Relaxed structures: PdSe2Br2Cl4

Hydrostatic pressure was applied to PdSe2Br2Cl4. The atoms and the lattice relaxed at each pressure.

PdSe2Br2Cl4 (P-1), relaxed in rVV10 (our DFT code):
{"group": "P-1", "cell": {"a": 4.734, "b": 6.611, "c": 8.523, "alpha": 104.59, "beta": 96.7, "gamma": 96.05}, "sites": [["Br", "2i", 0.0838, 0.541, 0.2301], ["Cl", "2i", 0.2755, 0.1795, 0.4527], ["Cl", "2i", 0.3156, 0.1224, 0.8392], ["Pd", "1a", 0, 0, 0], ["Se", "2i", 0.3463, 0.2465, 0.218]]}

PdSe2Br2Cl4 (P-1), relaxed in HSE06+D3 (VASP):
{"group": "P-1", "cell": {"a": 4.759, "b": 6.844, "c": 8.724, "alpha": 104.97, "beta": 96.15, "gamma": 94.38}, "sites": [["Br", "2i", 0.0934, 0.5187, 0.227], ["Cl", "2i", 0.2711, 0.174, 0.4317], ["Cl", "2i", 0.3008, 0.1231, 0.8492], ["Pd", "1a", 0, 0, 0], ["Se", "2i", 0.3328, 0.2317, 0.2067]]}

PdSe2Br2Cl4 (P-1), at 2 GPa, relaxed in r2SCAN+D3(BJ) (our DFT code):
{"group": "P-1", "cell": {"a": 4.992, "b": 5.895, "c": 8.05, "alpha": 101.94, "beta": 96.2, "gamma": 101.24}, "sites": [["Br", "2i", 0.0638, 0.5692, 0.24], ["Cl", "2i", 0.2985, 0.1891, 0.4559], ["Cl", "2i", 0.3234, 0.0827, 0.8237], ["Pd", "1a", 0, 0, 0], ["Se", "2i", 0.3373, 0.2878, 0.2148]]}

PdSe2Br2Cl4 (P-1), at 2 GPa, relaxed in rVV10 (our DFT code):
{"group": "P-1", "cell": {"a": 4.975, "b": 5.97, "c": 8.135, "alpha": 102.32, "beta": 96.43, "gamma": 100.99}, "sites": [["Br", "2i", 0.0631, 0.5712, 0.2393], ["Cl", "2i", 0.2964, 0.1877, 0.4615], ["Cl", "2i", 0.3285, 0.0908, 0.8249], ["Pd", "1a", 0, 0, 0], ["Se", "2i", 0.3452, 0.2864, 0.2188]]}

PdSe2Br2Cl4 (P-1), at 2 GPa, relaxed in HSE06+D3 (VASP) (doubtful: it relaxed to a cell whose proportions differ from the given one's by over 8%):
{"group": "P-1", "cell": {"a": 4.746, "b": 6.29, "c": 8.269, "alpha": 104.54, "beta": 96.15, "gamma": 97.47}, "sites": [["Br", "2i", 0.0834, 0.5461, 0.2352], ["Cl", "2i", 0.2827, 0.1833, 0.4501], ["Cl", "2i", 0.3158, 0.1155, 0.8364], ["Pd", "1a", 0, 0, 0], ["Se", "2i", 0.345, 0.2566, 0.2166]]}

PdSe2Br2Cl4 (P-1), at 4 GPa, relaxed in r2SCAN+D3(BJ) (our DFT code):
{"group": "P-1", "cell": {"a": 4.996, "b": 5.702, "c": 7.766, "alpha": 99.41, "beta": 96.36, "gamma": 103.07}, "sites": [["Br", "2i", 0.0518, 0.5814, 0.2434], ["Cl", "2i", 0.3057, 0.1919, 0.4592], ["Cl", "2i", 0.3295, 0.0599, 0.8158], ["Pd", "1a", 0, 0, 0], ["Se", "2i", 0.3358, 0.3094, 0.2109]]}

PdSe2Br2Cl4 (P-1), at 4 GPa, relaxed in rVV10 (our DFT code):
{"group": "P-1", "cell": {"a": 5.029, "b": 5.747, "c": 7.815, "alpha": 99.1, "beta": 96.38, "gamma": 103.53}, "sites": [["Br", "2i", 0.0476, 0.5836, 0.2443], ["Cl", "2i", 0.3055, 0.1896, 0.464], ["Cl", "2i", 0.3354, 0.0618, 0.8159], ["Pd", "1a", 0, 0, 0], ["Se", "2i", 0.34, 0.3127, 0.213]]}

PdSe2Br2Cl4 (P-1), at 4 GPa, relaxed in HSE06+D3 (VASP):
{"group": "P-1", "cell": {"a": 4.911, "b": 5.804, "c": 7.931, "alpha": 101.86, "beta": 95.94, "gamma": 101.25}, "sites": [["Br", "2i", 0.0639, 0.5694, 0.2425], ["Cl", "2i", 0.2992, 0.1895, 0.456], ["Cl", "2i", 0.3246, 0.0833, 0.822], ["Pd", "1a", 0, 0, 0], ["Se", "2i", 0.3428, 0.2903, 0.2153]]}

PdSe2Br2Cl4 (P-1), at 6 GPa, relaxed in r2SCAN+D3(BJ) (our DFT code) (doubtful: the cells may differ in a second way, such as a distortion that only some of them made, so their differences needn't come from the stated change):
{"group": "P-1", "cell": {"a": 3.747, "b": 7.064, "c": 8.065, "alpha": 104.74, "beta": 101.71, "gamma": 92.1}, "sites": [["Br", "2i", 0.1026, 0.5093, 0.2221], ["Cl", "2i", 0.2343, 0.1782, 0.4718], ["Cl", "2i", 0.2999, 0.1675, 0.8493], ["Pd", "1a", 0, 0, 0], ["Se", "2i", 0.3926, 0.2282, 0.2443]]}

PdSe2Br2Cl4 (P-1), at 6 GPa, relaxed in rVV10 (our DFT code) (doubtful: the cells may differ in a second way, such as a distortion that only some of them made, so their differences needn't come from the stated change):
{"group": "P-1", "cell": {"a": 3.886, "b": 6.87, "c": 8.159, "alpha": 73.07, "beta": 77.91, "gamma": 85.81}, "sites": [["Br", "2i", 0.1491, 0.5228, 0.7796], ["Cl", "2i", 0.2546, 0.1752, 0.5249], ["Cl", "2i", 0.4636, 0.8249, 0.8653], ["Pd", "1a", 0, 0, 0], ["Se", "2i", 0.1325, 0.7535, 0.2619]]}

PdSe2Br2Cl4 (P-1), at 6 GPa, relaxed in HSE06+D3 (VASP) (doubtful: the cells may differ in a second way, such as a distortion that only some of them made, so their differences needn't come from the stated change):
{"group": "P-1", "cell": {"a": 3.823, "b": 6.999, "c": 8.046, "alpha": 104.2, "beta": 101.25, "gamma": 92.12}, "sites": [["Br", "2i", 0.104, 0.5107, 0.2224], ["Cl", "2i", 0.236, 0.1805, 0.4688], ["Cl", "2i", 0.2978, 0.1632, 0.8483], ["Pd", "1a", 0, 0, 0], ["Se", "2i", 0.3837, 0.2288, 0.2401]]}
